Relaxed structures: ZnS

Biaxial strain was applied to ZnS in the (11-20) plane. Positive strain is tensile. The atoms and the rest of the lattice relaxed, so that the only stress is the imposed one.

ZnS (P63mc), -3% biaxial strain in the (11-20) plane, relaxed in PBEsol (GPAW):
{"group": "Cmc2_1", "cell": {"a": 3.89, "b": 6.352, "c": 6.02}, "sites": [["S", "4a", 0, 0.3229, 0.8775], ["Zn", "4a", 0, 0.3352, 0.4975]]}

ZnS (P63mc), -1.5% biaxial strain in the (11-20) plane, relaxed in PBEsol (GPAW):
{"group": "Cmc2_1", "cell": {"a": 3.832, "b": 6.451, "c": 6.113}, "sites": [["S", "4a", 0, 0.3289, 0.8759], ["Zn", "4a", 0, 0.3338, 0.4991]]}

ZnS (P63mc), +1.5% biaxial strain in the (11-20) plane, relaxed in PBEsol (GPAW):
{"group": "Cmc2_1", "cell": {"a": 3.736, "b": 6.647, "c": 6.299}, "sites": [["S", "4a", 0, 0.3367, 0.3735], ["Zn", "4a", 0, 0.3334, 0.0015]]}

ZnS (P63mc), +3% biaxial strain in the (11-20) plane, relaxed in PBEsol (GPAW):
{"group": "Cmc2_1", "cell": {"a": 3.696, "b": 6.745, "c": 6.392}, "sites": [["S", "4a", 0, 0.3394, 0.3726], ["Zn", "4a", 0, 0.3337, 0.0024]]}

ZnS (P63mc), +3% biaxial strain in the (11-20) plane, relaxed in AM05 (VASP):
{"group": "Cmc2_1", "cell": {"a": 3.714, "b": 6.768, "c": 6.409}, "sites": [["S", "4a", 0, 0.3387, 0.3729], ["Zn", "4a", 0, 0.3341, 0.0021]]}

ZnS (P63mc), +3% biaxial strain in the (11-20) plane, relaxed in r2SCAN (GPAW):
{"group": "Cmc2_1", "cell": {"a": 3.715, "b": 6.771, "c": 6.416}, "sites": [["S", "4a", 0, 0.3392, 0.3728], ["Zn", "4a", 0, 0.3335, 0.0022]]}

ZnS (P63mc), +3% biaxial strain in the (11-20) plane, other dimensions held, relaxed in PBEsol (GPAW):
{"group": "Cmc2_1", "cell": {"a": 3.781, "b": 6.745, "c": 6.392}, "sites": [["S", "4a", 0, 0.3368, 0.3737], ["Zn", "4a", 0, 0.3333, 0.0013]]}
